Relaxed structures from a DFT study of Sb on Si's site in Si2ON2 (Cmc21)

They can include metastable forms and reference structures, such as a clean host or a free molecule. Learned potentials proposed many of the starting structures, and made any amorphous part.

A periodic cell (N32O16SbSi31, charge +1), relaxed in r2SCAN:
80
Lattice="8.8846 -5.5009 0 -8.8846 -5.5009 0 0 -5.5009 -9.712" pbc="T T T"
Si -2.94 -12.883 -9.711
Si -1.566 -10.175 -9.7
Si 7.155 -10.12 -9.685
Si -2.821 -7.412 -9.707
O -4.513 -12.491 -9.51
O 4.502 -12.495 -9.514
O 0.012 -9.864 -9.448
O -0.224 -15.021 -9.341
N 1.946 -11.717 -8.973
N 2.55 -9 -8.975
N 6.19 -8.918 -8.95
N 2.699 -14.377 -8.916
N -1.973 -11.679 -8.947
N 6.982 -11.662 -8.948
N -2.485 -8.921 -8.944
N 1.815 -6.36 -8.938
Si 1.57 -11.865 -7.297
Si -1.564 -11.833 -7.281
Si -2.822 -9.074 -7.261
Si 2.863 -9.118 -7.284
Si -1.584 -6.3 -7.259
Si -5.929 -9.089 -7.222
Si 5.961 -9.056 -7.249
Si 1.544 -6.383 -7.235
O 0.003 -12.218 -7.067
O -4.38 -9.447 -6.954
O 4.414 -9.427 -6.94
O -0.023 -6.637 -6.949
N -6.925 -10.339 -6.568
N 1.91 -10.344 -6.554
N 2.531 -13.082 -6.535
N -2.517 -13.047 -6.52
N -1.873 -10.305 -6.524
N 6.928 -10.287 -6.53
N 2.503 -7.597 -6.54
N -2.51 -7.547 -6.525
Si 1.578 -10.188 -4.877
Si -5.996 -7.449 -4.868
Si 2.901 -7.432 -4.88
Si -1.571 -4.657 -4.858
Si 1.572 -4.695 -4.877
Si -1.54 -10.154 -4.843
Si -2.866 -7.407 -4.848
Si 6.031 -7.4 -4.842
O 0.029 -9.825 -4.568
O -4.441 -7.102 -4.582
O 4.456 -7.073 -4.593
O 0.01 -4.353 -4.634
N 1.914 -11.731 -4.162
N 2.562 -8.959 -4.159
N -1.924 -11.663 -4.089
N -6.373 -8.967 -4.128
N -2.479 -8.916 -4.098
N 6.414 -8.909 -4.091
N -1.95 -6.161 -4.095
N 1.939 -6.213 -4.125
Si 2.946 -9.067 -2.508
Si -7.324 -6.404 -2.512
Si 1.557 -6.366 -2.451
Si 2.865 -3.626 -2.454
Si -2.884 -9.06 -2.436
Si -1.577 -6.332 -2.423
Si 7.307 -6.302 -2.415
Si -2.82 -3.568 -2.421
O -4.449 -9.416 -2.195
O 4.487 -9.394 -2.171
O -0.008 -6.702 -2.194
O 0.001 -12.1 -2.137
N 1.979 -10.351 -1.868
N -1.977 -10.303 -1.654
N -6.423 -7.618 -1.699
N -2.531 -7.554 -1.664
N 2.493 -7.616 -1.676
N 6.428 -7.566 -1.662
N 1.944 -4.865 -1.687
N -1.914 -4.816 -1.664
Si 2.951 -7.364 -0.027
Si 1.572 -4.709 -0.011
Sb -7.393 -4.63 -0.023
Si 2.852 -1.999 -0.03

A periodic cell (N32O16SbSi31, charge -1), relaxed in r2SCAN:
80
Lattice="8.8846 -5.5009 0 -8.8846 -5.5009 0 0 -5.5009 -9.712" pbc="T T T"
Si -3.026 -12.866 -9.675
O 4.482 -12.588 -9.663
Si -1.559 -10.191 -9.672
Si -2.827 -7.437 -9.697
O -4.578 -12.426 -9.518
Si 7.118 -10.109 -9.486
O 0.027 -9.914 -9.45
N 2.612 -14.422 -8.98
N 1.987 -11.722 -9.011
N 2.527 -8.959 -9.017
N 1.713 -6.256 -9.045
N -2.002 -11.687 -8.92
N 6.805 -11.679 -8.857
N -2.465 -8.936 -8.914
N 6.039 -8.897 -8.912
O -0.428 -15.241 -8.649
Si 1.478 -6.317 -7.364
Si 1.598 -11.874 -7.341
Si -1.554 -11.839 -7.264
Si -5.977 -9.125 -7.337
Si 2.812 -9.066 -7.328
Si -2.844 -9.09 -7.24
Si 5.906 -9.036 -7.201
Si -1.634 -6.295 -7.221
O 0.02 -12.191 -7.096
O -4.409 -9.456 -7.01
O 4.35 -9.336 -6.883
O -0.07 -6.612 -6.938
N 2.546 -13.104 -6.591
N -6.925 -10.347 -6.586
N 1.91 -10.342 -6.607
N 2.432 -7.554 -6.6
N -2.476 -13.048 -6.477
N -1.894 -10.321 -6.485
N 6.787 -10.319 -6.455
N -2.504 -7.588 -6.469
Si 1.622 -10.213 -4.917
Si -5.999 -7.506 -4.924
Si 2.896 -7.44 -4.944
Si 1.58 -4.738 -4.92
Si -1.513 -10.143 -4.812
Si -2.862 -7.428 -4.804
Si 6.06 -7.365 -4.802
Si -1.583 -4.663 -4.84
O 4.464 -7.066 -4.656
O 0.01 -4.411 -4.668
O 0.068 -9.832 -4.596
O -4.447 -7.171 -4.577
N 1.915 -11.781 -4.253
N -6.368 -9.015 -4.159
N 2.621 -8.983 -4.22
N 6.521 -8.854 -4.065
N 1.936 -6.248 -4.149
N -1.996 -6.148 -4.052
N -1.919 -11.622 -4.01
N -2.415 -8.906 -4.024
Si 3.051 -9.118 -2.551
Si -7.142 -6.359 -2.552
Si 1.556 -6.415 -2.478
Si 2.878 -3.668 -2.479
Si -2.853 -9.075 -2.36
Si -1.598 -6.334 -2.392
Si -2.682 -3.493 -2.4
Si 7.426 -6.229 -2.338
O 0.142 -11.907 -2.198
O -4.425 -9.473 -2.23
O 4.623 -9.1 -2.221
O -0.026 -6.706 -2.217
N 2.484 -10.53 -1.9
N -6.433 -7.693 -1.739
N 2.461 -7.673 -1.737
N 1.952 -4.908 -1.72
N 6.652 -7.553 -1.588
N -2.563 -7.539 -1.621
N -1.902 -4.815 -1.637
N -1.927 -10.268 -1.518
Sb 1.145 -9.928 -0.296
Si 2.915 -7.457 -0.075
Si 2.758 -1.894 -0.062
Si 1.603 -4.716 -0.042

A periodic cell (N32O16SbSi31, charge -2, atomic moments summing to 0.5 μB), relaxed in r2SCAN:
80
Lattice="8.8846 -5.5009 0 -8.8846 -5.5009 0 0 -5.5009 -9.712" pbc="T T T"
Si -1.616 -10.219 -9.71
O 4.482 -12.447 -9.628
Si 7.37 -10.271 -9.586
O -4.491 -12.581 -9.506
O -0.034 -9.892 -9.481
N -2.561 -14.477 -8.973
N -7.071 -11.657 -9.008
N -1.966 -11.735 -8.963
N 1.967 -11.67 -9
N -2.573 -8.999 -8.974
N -6.086 -8.891 -8.954
N 2.445 -8.892 -9.011
N -1.962 -6.317 -8.974
O 8.422 -10.227 -8.138
Si -1.372 -6.171 -7.357
Si -1.549 -11.859 -7.299
Si 1.606 -11.823 -7.324
Si -5.893 -9.056 -7.3
Si 5.989 -9.105 -7.282
Si -2.792 -9.041 -7.26
Si 2.838 -9.024 -7.344
Si 1.555 -6.271 -7.327
O 0.033 -12.182 -7.092
O 4.397 -9.351 -7.094
O -4.348 -9.364 -6.876
O 0.077 -6.748 -6.81
N 2.552 -13.04 -6.565
N -6.86 -10.287 -6.557
N 1.925 -10.285 -6.591
N -2.359 -7.552 -6.552
N 2.551 -7.505 -6.596
N -2.462 -13.096 -6.53
N -1.882 -10.339 -6.547
N 6.712 -10.398 -6.43
Si -1.537 -10.182 -4.866
Si 1.608 -10.157 -4.905
Si -5.969 -7.42 -4.903
Si -2.802 -7.431 -4.91
Si 2.902 -7.386 -4.927
Si 6.049 -7.43 -4.861
Si -1.605 -4.704 -4.86
Si 1.582 -4.657 -4.912
O -0.009 -4.371 -4.712
O 0.036 -9.858 -4.612
O -4.392 -7.133 -4.648
O 4.477 -7.077 -4.64
N 1.979 -11.683 -4.191
N 2.548 -8.902 -4.191
N -1.928 -11.686 -4.107
N -6.405 -8.91 -4.131
N -2.455 -8.944 -4.105
N 6.424 -8.93 -4.093
N -1.931 -6.2 -4.073
N 1.97 -6.163 -4.135
Si 2.898 -9.068 -2.506
Si -7.298 -6.31 -2.517
Si 1.587 -6.325 -2.464
Si 2.858 -3.556 -2.46
Si -2.859 -9.119 -2.43
Si -1.573 -6.369 -2.419
Si 7.316 -6.332 -2.42
Si -2.839 -3.598 -2.44
O 0.017 -12.165 -2.277
O -4.456 -9.394 -2.241
O 4.467 -9.387 -2.236
O 0.015 -6.663 -2.2
N 1.96 -10.307 -1.876
N -2.497 -7.605 -1.668
N 2.512 -7.568 -1.715
N 6.444 -7.622 -1.684
N -6.397 -7.547 -1.725
N -1.959 -4.862 -1.672
N 1.925 -4.803 -1.71
N -1.998 -10.368 -1.643
Sb 0.973 -9.815 -0.102
Si -2.921 -7.473 -0.003
Si 2.937 -7.403 -0.033
Si 1.553 -4.662 -0.033
Si -2.878 -1.972 -0.026
Si 2.79 -1.84 -0.037

A periodic cell (N32O16SbSi31, atomic moments summing to 0.7 μB), relaxed in r2SCAN:
80
Lattice="8.8846 -5.5009 0 -8.8846 -5.5009 0 0 -5.5009 -9.712" pbc="T T T"
Si -3 -12.855 -9.691
Si -1.552 -10.174 -9.685
Si -2.829 -7.417 -9.7
O 4.479 -12.566 -9.592
Si 7.11 -10.089 -9.566
O -4.56 -12.432 -9.521
O 0.032 -9.891 -9.449
N 2.633 -14.427 -8.962
N 1.963 -11.734 -8.994
N 2.547 -8.984 -8.999
N 1.757 -6.306 -8.995
O -0.374 -15.093 -8.869
N -1.991 -11.672 -8.932
N 6.873 -11.654 -8.898
N -2.459 -8.916 -8.928
N 6.063 -8.893 -8.929
Si 1.581 -11.882 -7.321
Si -1.561 -11.827 -7.271
Si -5.961 -9.127 -7.298
Si -2.835 -9.076 -7.253
Si 2.833 -9.099 -7.307
Si 1.508 -6.358 -7.306
Si 5.918 -9.032 -7.218
Si -1.62 -6.29 -7.238
O 0.006 -12.205 -7.078
O -4.396 -9.455 -7.004
O -0.056 -6.618 -6.956
O 4.374 -9.384 -6.888
N 2.536 -13.112 -6.574
N -6.923 -10.358 -6.575
N 1.909 -10.355 -6.586
N 2.457 -7.585 -6.572
N -2.506 -13.032 -6.496
N -1.88 -10.302 -6.503
N 6.862 -10.286 -6.498
N -2.516 -7.56 -6.495
Si 1.607 -10.215 -4.901
Si -5.995 -7.497 -4.908
Si 2.898 -7.446 -4.916
Si 1.581 -4.729 -4.899
Si -1.571 -4.646 -4.852
Si -1.519 -10.136 -4.827
Si -2.864 -7.407 -4.823
Si 6.047 -7.366 -4.817
O 0.018 -4.382 -4.65
O 0.058 -9.831 -4.577
O -4.447 -7.141 -4.58
O 4.457 -7.068 -4.623
N 1.909 -11.78 -4.223
N 2.605 -8.987 -4.198
N -6.356 -9.009 -4.146
N -2.431 -8.895 -4.056
N 6.484 -8.862 -4.078
N 1.932 -6.247 -4.139
N -1.979 -6.138 -4.074
N -1.924 -11.623 -4.04
Si 3.013 -9.1 -2.538
Si -7.222 -6.405 -2.545
Si 1.555 -6.405 -2.467
Si 2.887 -3.667 -2.469
Si -2.856 -9.052 -2.393
Si -1.588 -6.319 -2.408
Si 7.378 -6.246 -2.369
Si -2.732 -3.513 -2.412
O 0.084 -11.995 -2.164
O -4.419 -9.459 -2.215
O 4.577 -9.245 -2.201
O -0.021 -6.709 -2.206
N 2.297 -10.482 -1.895
N -6.423 -7.68 -1.724
N 2.461 -7.667 -1.71
N 1.961 -4.904 -1.705
N -1.889 -4.799 -1.651
N -1.912 -10.252 -1.575
N -2.554 -7.527 -1.64
N 6.543 -7.537 -1.625
Sb 1.277 -10.056 -0.183
Si 2.919 -7.437 -0.053
Si 1.599 -4.723 -0.029
Si 2.797 -1.943 -0.047

A periodic cell (N32O16SbSi31, charge -4, atomic moments summing to 0.5 μB), relaxed in r2SCAN:
80
Lattice="8.8846 -5.5009 0 -8.8846 -5.5009 0 0 -5.5009 -9.712" pbc="T T T"
Si 3.04 -12.88 -9.687
O 4.595 -12.361 -9.664
Si 1.615 -10.15 -9.67
Si 2.829 -7.337 -9.686
Sb 0.505 -14.686 -9.619
O -4.438 -12.531 -9.607
O -0.005 -9.918 -9.496
N 6.044 -9.138 -9.168
N -1.897 -11.841 -9.047
N -2.547 -9.055 -8.992
N 2.569 -8.928 -8.956
N -1.841 -6.326 -8.995
N -6.991 -11.735 -8.944
N 2.072 -11.639 -8.932
N -5.899 -8.831 -8.924
O -0.95 -13.91 -7.776
Si -1.364 -12.248 -7.396
Si 6.258 -9.035 -7.396
Si 1.745 -11.774 -7.25
Si -2.807 -9.242 -7.281
Si -5.876 -9.068 -7.307
Si 3.029 -9.022 -7.279
Si -1.505 -6.405 -7.308
Si 1.632 -6.288 -7.344
O 4.58 -9.36 -7.06
O 0.178 -11.906 -6.942
O 0.059 -6.638 -6.94
O -4.354 -9.485 -6.828
N -1.857 -10.487 -6.642
N 6.865 -10.456 -6.551
N -2.413 -7.687 -6.578
N 2.601 -13.054 -6.494
N -2.669 -13.022 -6.515
N -6.888 -10.275 -6.536
N 2.137 -10.274 -6.484
N 2.57 -7.526 -6.502
Si -1.519 -10.319 -4.989
Si -2.82 -7.544 -4.918
Si 5.955 -7.487 -4.88
Si -1.612 -4.755 -4.916
Si 1.558 -4.645 -4.897
Si 1.641 -10.154 -4.843
Si -5.99 -7.41 -4.827
Si 2.875 -7.394 -4.832
O 0.034 -9.919 -4.677
O -0.041 -4.38 -4.664
O -4.382 -7.202 -4.594
O 4.433 -7.097 -4.451
N -1.899 -11.805 -4.169
N -2.457 -9.069 -4.187
N 2.027 -11.647 -4.063
N 6.324 -9.036 -4.136
N -6.474 -8.89 -4.085
N 2.473 -8.872 -4.068
N -1.914 -6.283 -4.149
N 1.959 -6.128 -4.095
Si -2.9 -9.194 -2.531
Si 7.307 -6.453 -2.502
Si -1.562 -6.42 -2.475
Si -2.923 -3.692 -2.458
Si 2.779 -9.07 -2.363
Si 1.615 -6.292 -2.416
Si -7.335 -6.221 -2.368
Si 2.811 -3.513 -2.421
O -0.006 -12.223 -2.252
O -4.495 -9.389 -2.308
O 4.38 -9.461 -2.195
O 0.029 -6.638 -2.24
N -2.111 -10.506 -1.769
N -2.482 -7.689 -1.779
N 1.69 -10.177 -1.741
N 6.451 -7.723 -1.711
N -6.406 -7.514 -1.669
N 2.575 -7.491 -1.664
N -1.99 -4.934 -1.702
N 1.927 -4.774 -1.654
Si -2.916 -7.54 -0.098
Si 7.179 -4.781 -0.095
Si -1.586 -4.805 -0.014
Si -2.816 -2.016 -0.037

A periodic cell (N32O16SbSi31, charge -3), relaxed in r2SCAN:
80
Lattice="8.8846 -5.5009 0 -8.8846 -5.5009 0 0 -5.5009 -9.712" pbc="T T T"
Si -2.866 -12.999 -9.694
Si -1.578 -10.225 -9.698
Si -2.859 -7.492 -9.707
Si 2.824 -7.309 -9.704
O -4.427 -12.603 -9.514
O 4.475 -12.596 -9.476
Si 7.51 -10.293 -9.478
O -0.002 -9.87 -9.493
N 2.479 -14.339 -8.994
N -7.032 -11.709 -8.993
N 1.996 -11.612 -9.002
N -2.529 -9.016 -8.964
N 2.523 -8.904 -9.014
N -1.926 -6.344 -8.963
N -2.505 -14.494 -8.941
N -1.927 -11.739 -8.949
O 8.406 -10.288 -7.998
Si -6.029 -9.056 -7.362
Si 1.515 -6.252 -7.386
Si -1.55 -11.854 -7.28
Si 1.623 -11.775 -7.328
Si -2.849 -9.053 -7.268
Si 6.016 -9.122 -7.262
Si 2.86 -8.978 -7.336
Si -1.364 -6.17 -7.32
O 0.044 -12.104 -7.081
O -4.441 -9.349 -7.065
O 4.418 -9.298 -7.071
O 0.069 -6.812 -6.775
N 2.523 -13.02 -6.563
N -6.913 -10.271 -6.551
N 1.96 -10.256 -6.576
N 2.548 -7.475 -6.588
N -2.411 -13.119 -6.502
N -1.964 -10.356 -6.521
N -2.4 -7.58 -6.539
N 6.635 -10.442 -6.372
Si -1.551 -10.18 -4.855
Si 1.615 -10.116 -4.895
Si -5.997 -7.383 -4.896
Si -2.823 -7.442 -4.898
Si 2.915 -7.341 -4.948
Si 1.561 -4.625 -4.917
Si 6.065 -7.433 -4.845
Si -1.632 -4.718 -4.836
O 0.028 -9.834 -4.652
O 4.498 -7.05 -4.654
O -0.038 -4.37 -4.684
O -4.411 -7.134 -4.64
N 2.56 -8.852 -4.196
N -1.904 -11.695 -4.09
N 1.991 -11.625 -4.14
N -6.433 -8.867 -4.125
N -2.463 -8.949 -4.085
N 6.401 -8.937 -4.063
N -1.947 -6.218 -4.051
N 2.01 -6.106 -4.147
Si 2.904 -8.998 -2.517
Si 1.653 -6.24 -2.484
Si 2.875 -3.471 -2.456
Si -2.829 -9.128 -2.398
Si -1.537 -6.364 -2.411
Si 7.312 -6.333 -2.392
Si -7.314 -6.231 -2.441
Si -2.862 -3.614 -2.413
O 0.07 -6.561 -2.265
O 0.014 -12.171 -2.231
O 4.44 -9.451 -2.215
O -4.441 -9.338 -2.234
N 1.804 -10.135 -1.899
N 2.672 -7.437 -1.772
N 6.402 -7.622 -1.672
N -6.346 -7.461 -1.712
N -1.953 -4.866 -1.656
N 1.95 -4.727 -1.712
N -1.979 -10.378 -1.62
N -2.416 -7.62 -1.645
Sb 0.698 -9.136 -0.468
Si 2.908 -7.376 -0.033
Si 1.594 -4.614 -0.033

A periodic cell (N64O32SbSi63, charge +1), relaxed in r2SCAN:
160
Lattice="-8.8846 0 9.712 8.8846 0 9.712 -8.8846 11.0019 0" pbc="T T T"
N -6.34 7.502 0.745
Si -2.934 1.929 2.446
Si -1.575 4.663 2.417
Si -5.997 7.384 2.431
Si -7.328 10.117 2.49
O -4.429 7.078 2.694
O -8.91 9.864 2.721
N -1.972 0.692 3.17
N 1.952 0.669 3.152
N -2.519 3.437 3.176
N -6.945 6.164 3.179
N -6.381 8.893 3.195
Si -1.583 0.831 4.841
Si 1.565 0.817 4.843
Si -6.009 3.584 4.816
Si -1.568 6.33 4.848
Si -2.872 3.587 4.852
Si -7.316 6.314 4.854
Si -11.76 9.078 4.854
Si -6.004 9.055 4.868
O -0.004 1.146 5.066
O -4.445 3.916 5.095
O -8.883 6.651 5.104
O -4.438 9.401 5.11
N -6.354 2.057 5.546
N -2.493 2.076 5.604
N 2.493 2.056 5.593
N -6.952 4.796 5.602
N -1.942 4.822 5.603
N -6.376 7.544 5.61
N -2.499 7.565 5.607
N -10.838 10.325 5.602
N -6.948 10.303 5.59
Si -5.959 1.95 7.196
Si -2.839 1.926 7.278
Si 2.851 1.905 7.271
Si -7.331 4.654 7.272
Si -1.568 4.678 7.274
Si 1.565 4.66 7.272
Si -11.75 7.42 7.282
Si -6.013 7.4 7.283
Si -2.872 7.412 7.279
Si -10.46 10.168 7.275
Si -7.321 10.156 7.268
Si -1.593 10.173 7.288
O -4.419 1.604 7.522
O 4.423 1.586 7.512
O -8.896 4.313 7.533
O -0.002 4.343 7.522
O -4.441 7.078 7.533
O -8.891 9.827 7.51
N -6.929 0.66 7.829
N -1.935 0.678 8.034
N 1.926 0.665 8.023
N -6.396 3.399 8.039
N -2.475 3.43 8.034
N 2.478 3.412 8.022
N -10.826 6.178 8.038
N -6.95 6.158 8.032
N -1.936 6.183 8.037
N 1.945 6.164 8.027
N -11.392 8.933 8.033
N -6.388 8.918 8.021
N -2.503 8.924 8.038
Si -1.576 0.823 9.711
Si 1.565 0.814 9.699
Si 7.131 0.849 9.725
Sb -7.372 0.866 9.688
Si -2.826 3.59 9.707
Si 2.836 3.571 9.696
Si 5.946 3.604 9.705
Si -5.945 3.655 9.689
Si -10.471 6.324 9.713
Si -7.328 6.327 9.703
Si -1.558 6.336 9.709
Si 1.564 6.302 9.698
Si -14.885 8.987 9.684
Si -11.763 9.08 9.704
Si -6.018 9.068 9.694
Si -2.879 9.063 9.709
O -4.389 3.998 9.915
O 4.387 3.983 9.932
O 0.009 6.696 9.946
O -13.347 9.42 9.935
O -4.447 9.399 9.95
O -0.004 1.147 9.959
O -8.897 6.641 9.963
O -9.123 1.417 10.079
N 2.507 2.051 10.448
N 1.88 4.787 10.449
N -6.386 7.556 10.446
N -6.951 10.303 10.445
N -2.507 2.069 10.467
N 6.191 2.066 10.461
N -6.217 2.153 10.523
N -10.848 4.808 10.46
N -6.936 4.817 10.455
N -1.898 4.82 10.466
N -11.399 7.571 10.463
N -2.499 7.564 10.466
N -15.891 10.146 10.505
N -10.845 10.319 10.466
N -1.949 10.316 10.463
Si 2.843 1.91 12.128
Si -7.315 4.66 12.131
Si -1.568 4.679 12.147
Si 1.551 4.662 12.129
Si -11.746 7.418 12.142
Si -6.014 7.402 12.117
Si -2.876 7.416 12.139
Si -10.453 10.165 12.135
Si -7.322 10.152 12.115
Si -1.6 10.18 12.148
Si -5.95 1.932 12.214
Si -2.837 1.924 12.151
O -8.885 4.317 12.361
O -0.008 4.336 12.418
O -4.445 7.07 12.372
O -8.888 9.806 12.365
O -4.399 1.575 12.463
O 4.398 1.579 12.454
N -1.904 0.682 12.892
N 1.903 0.67 12.863
N -6.374 3.436 12.91
N -2.5 3.441 12.894
N 2.492 3.431 12.865
N -10.808 6.179 12.884
N -6.953 6.171 12.877
N -1.94 6.188 12.897
N -11.391 8.934 12.892
N -6.374 8.918 12.858
N -2.519 8.932 12.889
Si 1.565 0.815 14.536
Si -6.005 9.049 14.525
Si -1.56 0.827 14.571
Si -6.012 3.581 14.583
Si -2.869 3.58 14.568
Si -7.317 6.318 14.551
Si -1.571 6.329 14.571
Si -11.751 9.075 14.567
O 0.009 1.158 14.839
O -4.441 3.899 14.829
O -8.882 6.657 14.813
O -4.449 9.402 14.809
N -2.496 2.067 15.318
N -6.951 4.812 15.314
N -1.945 4.818 15.324
N -6.374 7.549 15.298
N -2.498 7.571 15.322
N -10.822 10.318 15.324
N -6.969 10.275 15.252
Si -7.328 10.095 16.905
Si -2.896 1.93 16.981
Si -1.583 4.665 16.998
Si -6.008 7.387 16.968
O -4.439 7.087 17.235
O -8.892 9.879 17.272
N -6.402 8.9 17.727
N -1.987 0.679 17.753
N -2.53 3.434 17.751

A periodic cell (N64O32SbSi63, charge -1), relaxed in r2SCAN:
160
Lattice="-8.8846 0 9.712 8.8846 0 9.712 -8.8846 11.0019 0" pbc="T T T"
N -6.381 7.57 0.736
O -0.459 1.164 1.104
Si -1.584 4.675 2.438
Si -6.035 7.451 2.41
Si -7.374 10.198 2.378
Si -2.975 1.942 2.489
O -4.462 7.126 2.695
O -8.934 9.864 2.741
N -2.087 0.668 3.242
N 1.952 0.682 3.165
N -2.513 3.448 3.201
N -6.956 6.2 3.169
N -6.419 8.956 3.16
Si 1.567 0.814 4.828
Si -6.001 3.584 4.817
Si -7.313 6.322 4.846
Si -6.028 9.083 4.83
Si -1.593 0.833 4.861
Si -2.857 3.607 4.875
Si -1.569 6.354 4.863
Si -11.765 9.089 4.878
O -0.008 1.125 5.063
O -4.435 3.935 5.09
O -8.881 6.651 5.119
O -4.455 9.415 5.108
N -6.319 2.053 5.526
N 2.489 2.049 5.608
N -2.424 2.122 5.632
N -6.948 4.802 5.593
N -1.95 4.857 5.63
N -6.376 7.56 5.59
N -2.489 7.592 5.63
N -10.858 10.338 5.645
N -6.958 10.31 5.601
Si -5.895 1.899 7.191
Si 2.864 1.902 7.279
Si -2.757 1.974 7.299
Si -7.31 4.635 7.271
Si -10.469 4.677 7.321
Si -1.545 4.71 7.295
Si 1.592 4.665 7.269
Si -11.755 7.431 7.308
Si -6.021 7.413 7.267
Si -2.86 7.443 7.301
Si -10.475 10.179 7.308
Si -7.336 10.164 7.267
Si -1.544 10.218 7.365
O 4.44 1.586 7.531
O -4.323 1.772 7.498
O -8.891 4.345 7.535
O 0.021 4.383 7.504
O -4.441 7.132 7.533
O -8.904 9.833 7.527
N -6.562 0.521 7.813
N 1.928 0.666 8.035
N -6.378 3.387 8.012
N 2.477 3.407 8.031
N -6.938 6.157 8.019
N 1.966 6.155 8.032
N -6.434 8.911 8.02
N -1.913 0.692 8.068
N -2.381 3.449 8.084
N -10.827 6.195 8.065
N -1.946 6.198 8.059
N -11.407 8.945 8.068
N -2.476 8.942 8.07
Sb -7.748 1.138 9.487
Si -1.579 0.84 9.746
Si 1.567 0.824 9.709
Si -5.943 3.593 9.688
Si -2.821 3.605 9.731
Si 2.82 3.6 9.706
Si 5.904 3.618 9.741
Si -10.482 6.332 9.741
Si -7.328 6.298 9.693
Si -1.57 6.345 9.733
Si 1.563 6.346 9.696
Si -2.928 9.044 9.729
Si -14.974 9.12 9.685
Si -11.807 9.098 9.736
Si -6.073 9.052 9.69
Si 7.108 0.848 9.916
O -4.384 4.013 9.884
O 4.356 4.075 9.928
O -0.004 6.716 9.931
O -4.505 9.349 9.916
O -13.381 9.417 9.95
O -0.002 1.158 9.989
O -8.899 6.623 9.963
N -6.933 4.801 10.445
N 1.847 4.814 10.449
N -6.416 7.543 10.444
N -15.963 10.306 10.417
N -6.973 10.306 10.449
N -6.236 2.125 10.492
N -2.5 2.089 10.503
N 2.508 2.069 10.456
N 6.047 2.08 10.489
N -10.871 4.819 10.488
N -1.901 4.834 10.503
N -2.531 7.549 10.489
N -11.4 7.588 10.492
N -10.868 10.339 10.496
N -2.109 10.284 10.531
Si -5.981 1.915 12.144
Si 2.816 1.934 12.145
Si -7.309 4.648 12.122
Si 1.54 4.697 12.133
Si -6.025 7.398 12.11
Si -7.334 10.158 12.125
Si -2.858 1.928 12.182
Si -1.578 4.685 12.182
Si -11.772 7.442 12.167
Si -2.883 7.424 12.168
Si -10.467 10.178 12.164
Si -1.615 10.2 12.169
O -8.891 4.356 12.371
O -4.457 7.068 12.377
O -8.901 9.801 12.369
O -4.415 1.589 12.475
O 4.355 1.62 12.535
O -0.015 4.36 12.453
N -6.374 8.917 12.844
N -1.911 0.692 12.934
N 1.871 0.685 12.857
N -6.377 3.429 12.904
N -2.498 3.44 12.935
N 2.478 3.462 12.863
N -10.835 6.196 12.906
N -6.954 6.167 12.872
N -1.956 6.19 12.931
N -2.516 8.922 12.927
N -11.392 8.95 12.932
Si -7.306 6.307 14.548
Si -6.016 9.039 14.519
Si -1.55 0.841 14.616
Si 1.578 0.808 14.552
Si -6.013 3.559 14.569
Si -2.866 3.578 14.613
Si -1.574 6.34 14.6
Si -11.756 9.11 14.609
O -4.443 3.876 14.849
O -8.875 6.655 14.809
O -4.46 9.394 14.817
O 0.021 1.176 14.859
N -7.013 10.238 15.202
N -6.938 4.803 15.31
N -6.356 7.528 15.29
N -2.468 2.08 15.382
N -1.956 4.834 15.359
N -2.485 7.588 15.355
N -10.832 10.348 15.392
Si -7.232 10.14 16.908
Si -6.003 7.39 16.977
Si -2.863 1.926 17.058
O -4.433 7.066 17.231
O -8.834 9.972 17.266
N -6.415 8.864 17.718
N -2.535 3.455 17.793
N -1.946 0.71 17.883
